Relaxed structures: Ta2NbRu2Cu

In Ta2NbRu2Cu, every Ta atom was replaced by Mo, Hf or W. Each began in the structure of Ta2NbRu2Cu, and the atoms and the lattice relaxed within its symmetry.

Ta2NbRu2Cu (P4mm), relaxed in BEEF-vdW (VASP):
{"group": "P4mm", "cell": {"a": 3.068, "c": 10.169}, "sites": [["Cu", "1a", 0, 0, 0.9973], ["Nb", "1b", 0.5, 0.5, 0.1676], ["Ru", "1a", 0, 0, 0.3456], ["Ru", "1a", 0, 0, 0.658], ["Ta", "1b", 0.5, 0.5, 0.5001], ["Ta", "1b", 0.5, 0.5, 0.8315]]}

Ta2NbRu2Cu (P4mm), relaxed in HSE06 (our DFT code):
{"group": "P4mm", "cell": {"a": 3.059, "c": 9.922}, "sites": [["Cu", "1a", 0, 0, 0.9963], ["Nb", "1b", 0.5, 0.5, 0.1657], ["Ru", "1a", 0, 0, 0.3468], ["Ru", "1a", 0, 0, 0.6579], ["Ta", "1b", 0.5, 0.5, 0.4999], ["Ta", "1b", 0.5, 0.5, 0.8334]]}

Mo2NbRu2Cu (P4mm), relaxed in BEEF-vdW (VASP):
{"group": "P4mm", "cell": {"a": 2.79, "c": 11.623}, "sites": [["Cu", "1a", 0, 0, 0.9938], ["Mo", "1b", 0.5, 0.5, 0.5013], ["Mo", "1b", 0.5, 0.5, 0.8294], ["Nb", "1b", 0.5, 0.5, 0.1664], ["Ru", "1a", 0, 0, 0.3396], ["Ru", "1a", 0, 0, 0.6694]]}

Mo2NbRu2Cu (P4mm), relaxed in r2SCAN (our DFT code):
{"group": "P4mm", "cell": {"a": 2.771, "c": 11.475}, "sites": [["Cu", "1a", 0, 0, 0.9932], ["Mo", "1b", 0.5, 0.5, 0.5014], ["Mo", "1b", 0.5, 0.5, 0.8304], ["Nb", "1b", 0.5, 0.5, 0.1652], ["Ru", "1a", 0, 0, 0.3397], ["Ru", "1a", 0, 0, 0.6701]]}

Mo2NbRu2Cu (P4mm), relaxed in HSE06 (our DFT code):
{"group": "P4mm", "cell": {"a": 2.783, "c": 11.303}, "sites": [["Cu", "1a", 0, 0, 0.9936], ["Mo", "1b", 0.5, 0.5, 0.5001], ["Mo", "1b", 0.5, 0.5, 0.8256], ["Nb", "1b", 0.5, 0.5, 0.1705], ["Ru", "1a", 0, 0, 0.3412], ["Ru", "1a", 0, 0, 0.669]]}

Hf2NbRu2Cu (P4mm), relaxed in BEEF-vdW (VASP):
{"group": "P4mm", "cell": {"a": 3.222, "c": 9.639}, "sites": [["Cu", "1a", 0, 0, 0.0061], ["Hf", "1b", 0.5, 0.5, 0.4974], ["Hf", "1b", 0.5, 0.5, 0.8365], ["Nb", "1b", 0.5, 0.5, 0.1661], ["Ru", "1a", 0, 0, 0.3268], ["Ru", "1a", 0, 0, 0.6672]]}

Hf2NbRu2Cu (P4mm), relaxed in r2SCAN (our DFT code):
{"group": "P4mm", "cell": {"a": 3.2, "c": 9.574}, "sites": [["Cu", "1a", 0, 0, 0.0063], ["Hf", "1b", 0.5, 0.5, 0.4975], ["Hf", "1b", 0.5, 0.5, 0.8372], ["Nb", "1b", 0.5, 0.5, 0.1655], ["Ru", "1a", 0, 0, 0.326], ["Ru", "1a", 0, 0, 0.6675]]}

Hf2NbRu2Cu (P4mm), relaxed in HSE06 (our DFT code):
{"group": "P4mm", "cell": {"a": 3.195, "c": 9.605}, "sites": [["Cu", "1a", 0, 0, 0.0079], ["Hf", "1b", 0.5, 0.5, 0.497], ["Hf", "1b", 0.5, 0.5, 0.8359], ["Nb", "1b", 0.5, 0.5, 0.1664], ["Ru", "1a", 0, 0, 0.3264], ["Ru", "1a", 0, 0, 0.6664]]}

W2NbRu2Cu (P4mm), relaxed in PBEsol (our DFT code):
{"group": "P4mm", "cell": {"a": 2.764, "c": 11.434}, "sites": [["Cu", "1a", 0, 0, 0.9933], ["Nb", "1b", 0.5, 0.5, 0.1649], ["Ru", "1a", 0, 0, 0.3392], ["Ru", "1a", 0, 0, 0.669], ["W", "1b", 0.5, 0.5, 0.5011], ["W", "1b", 0.5, 0.5, 0.8325]]}

W2NbRu2Cu (P4mm), relaxed in BEEF-vdW (VASP):
{"group": "P4mm", "cell": {"a": 2.803, "c": 11.591}, "sites": [["Cu", "1a", 0, 0, 0.9934], ["Nb", "1b", 0.5, 0.5, 0.1662], ["Ru", "1a", 0, 0, 0.3399], ["Ru", "1a", 0, 0, 0.6683], ["W", "1b", 0.5, 0.5, 0.5012], ["W", "1b", 0.5, 0.5, 0.8311]]}

W2NbRu2Cu (P4mm), relaxed in r2SCAN (our DFT code):
{"group": "P4mm", "cell": {"a": 2.784, "c": 11.444}, "sites": [["Cu", "1a", 0, 0, 0.9928], ["Nb", "1b", 0.5, 0.5, 0.1653], ["Ru", "1a", 0, 0, 0.3405], ["Ru", "1a", 0, 0, 0.6684], ["W", "1b", 0.5, 0.5, 0.5012], ["W", "1b", 0.5, 0.5, 0.8319]]}

W2NbRu2Cu (P4mm), relaxed in HSE06 (our DFT code):
{"group": "P4mm", "cell": {"a": 2.799, "c": 11.279}, "sites": [["Cu", "1a", 0, 0, 0.9937], ["Nb", "1b", 0.5, 0.5, 0.1702], ["Ru", "1a", 0, 0, 0.3416], ["Ru", "1a", 0, 0, 0.6664], ["W", "1b", 0.5, 0.5, 0.5002], ["W", "1b", 0.5, 0.5, 0.8279]]}

W2NbRu2Cu (P4mm), held on the lattice of Ta2NbRu2Cu, relaxed in PBEsol (our DFT code):
{"group": "P4mm", "cell": {"a": 3.023, "c": 10.057}, "sites": [["Cu", "1a", 0, 0, 0.9882], ["Nb", "1b", 0.5, 0.5, 0.1566], ["Ru", "1a", 0, 0, 0.3403], ["Ru", "1a", 0, 0, 0.6871], ["W", "1b", 0.5, 0.5, 0.4964], ["W", "1b", 0.5, 0.5, 0.8314]]}

W2NbRu2Cu (P4mm), held on the lattice of Ta2NbRu2Cu, relaxed in BEEF-vdW (VASP):
{"group": "P4mm", "cell": {"a": 3.068, "c": 10.168}, "sites": [["Cu", "1a", 0, 0, 0.9883], ["Nb", "1b", 0.5, 0.5, 0.1571], ["Ru", "1a", 0, 0, 0.3408], ["Ru", "1a", 0, 0, 0.6868], ["W", "1b", 0.5, 0.5, 0.4965], ["W", "1b", 0.5, 0.5, 0.8306]]}

W2NbRu2Cu (P4mm), held on the lattice of Ta2NbRu2Cu, relaxed in r2SCAN (our DFT code):
{"group": "P4mm", "cell": {"a": 3.046, "c": 10.069}, "sites": [["Cu", "1a", 0, 0, 0.9853], ["Nb", "1b", 0.5, 0.5, 0.1551], ["Ru", "1a", 0, 0, 0.3431], ["Ru", "1a", 0, 0, 0.6897], ["W", "1b", 0.5, 0.5, 0.496], ["W", "1b", 0.5, 0.5, 0.8307]]}

W2NbRu2Cu (P4mm), held on the lattice of Ta2NbRu2Cu, relaxed in HSE06 (our DFT code):
{"group": "P4mm", "cell": {"a": 3.059, "c": 9.923}, "sites": [["Cu", "1a", 0, 0, 0.9842], ["Nb", "1b", 0.5, 0.5, 0.155], ["Ru", "1a", 0, 0, 0.3432], ["Ru", "1a", 0, 0, 0.6943], ["W", "1b", 0.5, 0.5, 0.4944], ["W", "1b", 0.5, 0.5, 0.8288]]}
